Relaxed structures: HfWTi2Si4

A uniaxial stress strained HfWTi2Si4 along [100]. Positive strain is tensile. Indices refer to the conventional cell of the ordered crystal (Pm). The atoms and the rest of the lattice relaxed, so that the only stress is the imposed one.

HfWTi2Si4 (Pm), -0.8% uniaxial strain along [100], relaxed in PBEsol (GPAW):
{"group": "Pm", "cell": {"a": 4.958, "b": 3.717, "c": 6.458, "beta": 91.18}, "sites": [["Hf", "1a", 0.8666, 0, 0.8225], ["Si", "1a", 0.1519, 0, 0.4516], ["Si", "1a", 0.3556, 0, 0.9624], ["Si", "1b", 0.6386, 0.5, 0.0546], ["Si", "1b", 0.859, 0.5, 0.5308], ["Ti", "1b", 0.1307, 0.5, 0.1766], ["Ti", "1b", 0.3695, 0.5, 0.6772], ["W", "1a", 0.6281, 0, 0.3243]]}

HfWTi2Si4 (Pm), +0.8% uniaxial strain along [100], relaxed in PBEsol (GPAW):
{"group": "Pm", "cell": {"a": 5.038, "b": 3.696, "c": 6.436, "beta": 91.22}, "sites": [["Hf", "1a", 0.8681, 0, 0.8246], ["Si", "1a", 0.1522, 0, 0.451], ["Si", "1a", 0.3561, 0, 0.9609], ["Si", "1b", 0.6379, 0.5, 0.0554], ["Si", "1b", 0.86, 0.5, 0.5313], ["Ti", "1b", 0.1294, 0.5, 0.1751], ["Ti", "1b", 0.37, 0.5, 0.6755], ["W", "1a", 0.6264, 0, 0.3262]]}

HfWTi2Si4 (Pm), +1.6% uniaxial strain along [100], relaxed in PBEsol (GPAW):
{"group": "Pm", "cell": {"a": 5.078, "b": 3.685, "c": 6.427, "beta": 91.25}, "sites": [["Hf", "1a", 0.8689, 0, 0.8255], ["Si", "1a", 0.1524, 0, 0.4507], ["Si", "1a", 0.3562, 0, 0.9604], ["Si", "1b", 0.6376, 0.5, 0.0558], ["Si", "1b", 0.8603, 0.5, 0.5313], ["Ti", "1b", 0.1289, 0.5, 0.1744], ["Ti", "1b", 0.3702, 0.5, 0.6747], ["W", "1a", 0.6255, 0, 0.3271]]}

HfWTi2Si4 (Pm), +1.6% uniaxial strain along [100], other dimensions held, relaxed in PBEsol (GPAW):
{"group": "Pm", "cell": {"a": 5.078, "b": 3.709, "c": 6.444, "beta": 91.19}, "sites": [["Hf", "1a", 0.8685, 0, 0.8252], ["Si", "1a", 0.1524, 0, 0.4508], ["Si", "1a", 0.3565, 0, 0.9608], ["Si", "1b", 0.6377, 0.5, 0.0559], ["Si", "1b", 0.8599, 0.5, 0.531], ["Ti", "1b", 0.1292, 0.5, 0.1747], ["Ti", "1b", 0.3697, 0.5, 0.675], ["W", "1a", 0.6262, 0, 0.3266]]}
